Relaxed structures: Ni3Nb

Films of Ni3Nb with (100) faces were cut to different thicknesses. Each has the bulk's composition, and bare surfaces. The in-plane lattice was held at the bulk's, and all atoms relaxed.

The (100) surface of Ni3Nb (I4/mmm), 3.6 Å film, relaxed in PBE (Quantum ESPRESSO):
8
Lattice="3.6377 0 0 0 7.4877 0 0 0 14.8182" pbc="T T F"
Ni 1.819 0 6.593
Ni 0 1.872 6.591
Nb 1.819 3.744 6.577
Ni 0 5.616 6.591
Nb 0 0 8.241
Ni 1.819 1.872 8.227
Ni 0 3.744 8.225
Ni 1.819 5.616 8.227

The (100) surface of Ni3Nb (I4/mmm), 5.5 Å film, relaxed in PBE (Quantum ESPRESSO):
12
Lattice="3.6377 0 0 0 7.4877 0 0 0 16.6363" pbc="T T F"
Ni 1.819 0 6.548
Nb 1.819 3.744 6.497
Ni 0 1.94 6.61
Ni 0 5.548 6.61
Nb 0 0 8.318
Ni 1.819 1.977 8.318
Ni 0 3.744 8.318
Ni 1.819 5.511 8.318
Ni 0 1.94 10.026
Ni 0 5.548 10.026
Ni 1.819 0 10.089
Nb 1.819 3.744 10.139

The (100) surface of Ni3Nb (I4/mmm), 7.3 Å film, relaxed in PBE (Quantum ESPRESSO):
16
Lattice="3.6377 0 0 0 7.4877 0 0 0 18.4545" pbc="T T F"
Ni 1.819 0 6.503
Nb 1.819 3.744 6.546
Ni 0 1.947 6.605
Ni 0 5.54 6.605
Nb 0 0 8.227
Ni 1.819 1.921 8.335
Ni 0 3.744 8.317
Ni 1.819 5.566 8.335
Ni 1.819 0 10.138
Ni 0 1.823 10.12
Ni 0 5.665 10.12
Nb 1.819 3.744 10.227
Ni 1.819 1.797 11.85
Ni 1.819 5.691 11.85
Nb 0 0 11.908
Ni 0 3.744 11.951
